Relaxed structures: Ba3ZrTi2O9

Hydrostatic pressure was applied to Ba3ZrTi2O9. The atoms and the lattice relaxed at each pressure.

Ba3ZrTi2O9 (Pmm2), unstable to distortion according to a learned potential, relaxed in PBEsol (Quantum ESPRESSO):
{"group": "Pmm2", "cell": {"a": 4.058, "b": 12.038, "c": 4.138}, "sites": [["Ba", "1c", 0.5, 0, 0.5888], ["Ba", "2h", 0.5, 0.325, 0.5814], ["O", "1a", 0, 0, 0.0568], ["O", "1b", 0, 0.5, 0.5703], ["O", "1d", 0.5, 0.5, 0.0684], ["O", "2g", 0, 0.1628, 0.5457], ["O", "2g", 0, 0.3234, 0.061], ["O", "2h", 0.5, 0.163, 0.0673], ["Ti", "2g", 0, 0.1625, 0.1055], ["Zr", "1b", 0, 0.5, 0.0738]]}

Ba3ZrTi2O9 (Pmm2), at 1.5 GPa, relaxed in PBEsol (Quantum ESPRESSO):
{"group": "Pmm2", "cell": {"a": 4.047, "b": 12.01, "c": 4.117}, "sites": [["Ba", "1c", 0.5, 0, 0.5873], ["Ba", "2h", 0.5, 0.325, 0.5804], ["O", "1a", 0, 0, 0.0574], ["O", "1b", 0, 0.5, 0.5705], ["O", "1d", 0.5, 0.5, 0.0693], ["O", "2g", 0, 0.1628, 0.5478], ["O", "2g", 0, 0.3234, 0.0613], ["O", "2h", 0.5, 0.163, 0.0675], ["Ti", "2g", 0, 0.1625, 0.104], ["Zr", "1b", 0, 0.5, 0.0733]]}
